Relaxed structures: InGaSSe

One point defect at a time was put into a sheet of InGaSSe: S vacancy; Ga vacancy; Se vacancy. The perfect cell has 36 atoms. Its lattice was held, and the atoms relaxed.

A sheet of InGaSSe, relaxed in r2SCAN (VASP):
36
Lattice="11.4619 0 0 -5.731 9.9263 0 0 0 18.025" pbc="T T F"
S 0 2.206 6.533
S 3.821 2.206 6.533
S 7.641 2.206 6.533
S -1.91 5.515 6.533
S 1.91 5.515 6.533
S 5.731 5.515 6.533
S -3.821 8.823 6.533
S 0 8.823 6.533
S 3.821 8.823 6.533
In 1.91 1.103 7.733
In 5.731 1.103 7.733
In 9.552 1.103 7.733
In 0 4.412 7.733
In 3.821 4.412 7.733
In 7.641 4.412 7.733
In -1.91 7.72 7.733
In 1.91 7.72 7.733
In 5.731 7.72 7.733
Ga 1.91 1.103 10.357
Ga 5.731 1.103 10.357
Ga 9.552 1.103 10.357
Ga 0 4.412 10.357
Ga 3.821 4.412 10.357
Ga 7.641 4.412 10.357
Ga -1.91 7.72 10.357
Ga 1.91 7.72 10.357
Ga 5.731 7.72 10.357
Se 0 2.206 11.498
Se 3.821 2.206 11.498
Se 7.641 2.206 11.498
Se -1.91 5.515 11.498
Se 1.91 5.515 11.498
Se 5.731 5.515 11.498
Se -3.821 8.823 11.498
Se 0 8.823 11.498
Se 3.821 8.823 11.498

A neutral S vacancy in a sheet of InGaSSe, 36-atom cell, relaxed in r2SCAN (VASP):
35
Lattice="11.4619 0 0 -5.731 9.9263 0 0 0 18.025" pbc="T T F"
S 5.731 5.515 6.498
S 0 8.823 6.493
S 3.729 2.188 6.573
S 7.733 2.188 6.573
S -1.849 5.444 6.573
S 1.849 5.444 6.573
S -3.851 8.912 6.573
S 3.851 8.912 6.573
In 5.731 1.098 7.704
In 1.666 1.244 7.743
In 9.796 1.244 7.743
In 0 4.129 7.743
In 3.826 4.415 7.724
In 7.635 4.415 7.724
In -1.906 7.723 7.704
In 1.906 7.723 7.704
In 5.731 7.714 7.724
Ga 5.731 1.105 10.332
Ga 3.835 4.42 10.346
Ga 7.627 4.42 10.346
Ga -1.912 7.719 10.332
Ga 1.912 7.719 10.332
Ga 5.731 7.704 10.346
Ga 1.864 1.13 10.387
Ga 9.598 1.13 10.387
Ga 0 4.358 10.387
Se 3.824 2.209 11.474
Se 7.638 2.209 11.474
Se -1.915 5.516 11.474
Se 1.915 5.516 11.474
Se 5.731 5.515 11.511
Se -3.822 8.819 11.474
Se 0 8.823 11.466
Se 3.822 8.819 11.474
Se 0 2.206 11.628

A neutral S vacancy in a sheet of InGaSSe, 36-atom cell, relaxed in PBEsol (GPAW):
35
Lattice="11.3694 0 0 -5.6847 9.8462 0 0 0 18.025" pbc="T T F"
S 5.685 5.47 6.487
S 0 8.752 6.481
S 3.691 2.17 6.567
S 7.678 2.17 6.567
S -1.83 5.394 6.567
S 1.83 5.394 6.567
S -3.823 8.847 6.567
S 3.823 8.847 6.567
In 5.685 1.09 7.704
In 1.639 1.242 7.749
In 9.73 1.242 7.749
In 0 4.081 7.749
In 3.798 4.381 7.731
In 7.572 4.381 7.731
In 5.685 7.649 7.731
In -1.892 7.66 7.704
In 1.892 7.66 7.704
Ga 5.685 1.097 10.312
Ga 3.807 4.386 10.335
Ga 7.563 4.386 10.335
Ga 5.685 7.639 10.335
Ga -1.897 7.657 10.312
Ga 1.897 7.657 10.312
Ga 1.841 1.125 10.373
Ga 9.529 1.125 10.373
Ga 0 4.313 10.373
Se 3.792 2.189 11.488
Se 7.577 2.189 11.488
Se -1.897 5.472 11.488
Se 1.897 5.472 11.488
Se 5.685 5.47 11.535
Se -3.79 8.749 11.488
Se 3.79 8.749 11.488
Se 0 8.752 11.478
Se 0 2.188 11.659

A neutral Ga vacancy in a sheet of InGaSSe, 36-atom cell, spin-polarized, relaxed in r2SCAN (VASP):
35
Lattice="11.4619 0 0 -5.731 9.9263 0 0 0 18.025" pbc="T T F"
S 7.641 2.227 6.45
S -1.929 5.504 6.45
S 5.75 5.504 6.45
S 1.91 5.523 6.467
S 0.008 8.819 6.467
S 3.813 8.819 6.467
S 0.225 2.076 7.025
S 3.596 2.076 7.025
S -3.821 9.083 7.025
In 5.779 1.08 7.696
In 9.504 1.08 7.696
In 7.641 4.412 7.696
In -0.004 4.464 7.696
In 3.824 4.464 7.696
In -1.867 7.691 7.696
In 1.91 7.72 7.694
In 5.687 7.691 7.696
In 1.91 1.103 8.872
Ga 5.779 1.101 10.319
Ga 9.503 1.101 10.319
Ga 7.641 4.412 10.337
Ga -0.023 4.454 10.319
Ga 3.843 4.454 10.319
Ga -1.885 7.679 10.319
Ga 1.91 7.72 10.326
Ga 5.706 7.679 10.319
Se 0.148 2.12 11.004
Se 3.673 2.12 11.004
Se -3.821 8.994 11.004
Se 7.641 2.223 11.499
Se -1.926 5.506 11.499
Se 1.91 5.517 11.46
Se 5.746 5.506 11.499
Se 0.002 8.822 11.46
Se 3.819 8.822 11.46

A neutral Ga vacancy in a sheet of InGaSSe, 36-atom cell, spin-polarized, relaxed in PBEsol (GPAW):
35
Lattice="11.3694 0 0 -5.6847 9.8462 0 0 0 18.025" pbc="T T F"
S 7.58 2.216 6.43
S -1.919 5.456 6.43
S 5.709 5.456 6.43
S 1.895 5.479 6.456
S 0.008 8.748 6.456
S 3.782 8.748 6.456
S 0.242 2.048 7.034
S 3.548 2.048 7.034
S -3.79 9.032 7.034
In 5.738 1.074 7.695
In 9.421 1.074 7.695
In -0.009 4.432 7.695
In 3.799 4.432 7.695
In 7.58 4.376 7.706
In -1.851 7.622 7.695
In 5.641 7.622 7.695
In 1.895 7.658 7.697
In 1.895 1.094 8.903
Ga 5.742 1.091 10.306
Ga 9.417 1.091 10.306
Ga -0.026 4.427 10.306
Ga 3.816 4.427 10.306
Ga 7.58 4.376 10.326
Ga -1.864 7.61 10.306
Ga 5.654 7.61 10.306
Ga 1.895 7.658 10.305
Se 0.175 2.087 10.999
Se 3.615 2.087 10.999
Se -3.79 8.954 10.999
Se 7.58 2.21 11.532
Se -1.914 5.459 11.532
Se 1.895 5.475 11.477
Se 5.704 5.459 11.532
Se 0.005 8.75 11.477
Se 3.785 8.75 11.477

A neutral Se vacancy in a sheet of InGaSSe, 36-atom cell, relaxed in r2SCAN (VASP):
35
Lattice="11.4619 0 0 -5.731 9.9263 0 0 0 18.025" pbc="T T F"
S 0 2.206 6.347
S 5.731 5.515 6.517
S 3.825 2.213 6.565
S 7.637 2.213 6.565
S -1.918 5.515 6.565
S 1.918 5.515 6.565
S -3.824 8.816 6.565
S 0 8.823 6.551
S 3.824 8.816 6.565
In 1.848 1.139 7.673
In 9.614 1.139 7.673
In 0 4.339 7.673
In 5.731 1.097 7.762
In 3.843 4.425 7.764
In 7.619 4.425 7.764
In -1.905 7.724 7.762
In 1.905 7.724 7.762
In 5.731 7.695 7.764
Ga 1.669 1.242 10.331
Ga 9.792 1.242 10.331
Ga 0 4.134 10.331
Ga 5.731 1.095 10.385
Ga 3.827 4.416 10.386
Ga 7.635 4.416 10.386
Ga -1.904 7.724 10.385
Ga 1.904 7.724 10.385
Ga 5.731 7.713 10.386
Se 3.735 2.196 11.463
Se 7.727 2.196 11.463
Se -1.859 5.446 11.463
Se 1.859 5.446 11.463
Se 5.731 5.515 11.545
Se 0 8.823 11.536
Se -3.855 8.902 11.463
Se 3.855 8.902 11.463

A neutral Se vacancy in a sheet of InGaSSe, 36-atom cell, relaxed in PBEsol (GPAW):
35
Lattice="11.3694 0 0 -5.6847 9.8462 0 0 0 18.025" pbc="T T F"
S 0 2.188 6.305
S 5.685 5.47 6.501
S 0 8.752 6.544
S 3.792 2.195 6.567
S 7.578 2.195 6.567
S -1.902 5.469 6.567
S 1.902 5.469 6.567
S -3.795 8.747 6.567
S 3.795 8.747 6.567
In 1.816 1.14 7.676
In 9.554 1.14 7.676
In 0 4.285 7.676
In 5.685 1.086 7.772
In 3.818 4.393 7.775
In 7.551 4.393 7.775
In 5.685 7.625 7.775
In -1.888 7.662 7.772
In 1.888 7.662 7.772
Ga 1.606 1.261 10.316
Ga 9.763 1.261 10.316
Ga 0 4.042 10.316
Ga 5.685 1.085 10.374
Ga 3.801 4.383 10.376
Ga 7.568 4.383 10.376
Ga 5.685 7.645 10.376
Ga -1.887 7.662 10.374
Ga 1.887 7.662 10.374
Se 3.687 2.171 11.467
Se 7.683 2.171 11.467
Se -1.829 5.389 11.467
Se 1.829 5.389 11.467
Se -3.827 8.85 11.467
Se 3.827 8.85 11.467
Se 5.685 5.47 11.576
Se 0 8.752 11.558
